Relaxed structures: Al3V3N8

In Al3V3N8, every V atom was replaced by P, Nb or Ta. Each began in the structure of Al3V3N8, and the atoms and the lattice relaxed within its symmetry.

Al3Ta3N8 (R-3m), held on the lattice of Al3V3N8, relaxed in PBE (VASP):
{"group": "R-3m", "cell": {"a": 5.817, "c": 14.084}, "sites": [["Al", "9d", 0, 0.5, 0.5], ["N", "6c", 0, 0, 0.239], ["N", "18h", 0.0197, 0.5099, 0.756], ["Ta", "3a", 0, 0, 0], ["Ta", "6c", 0, 0, 0.3744]]}
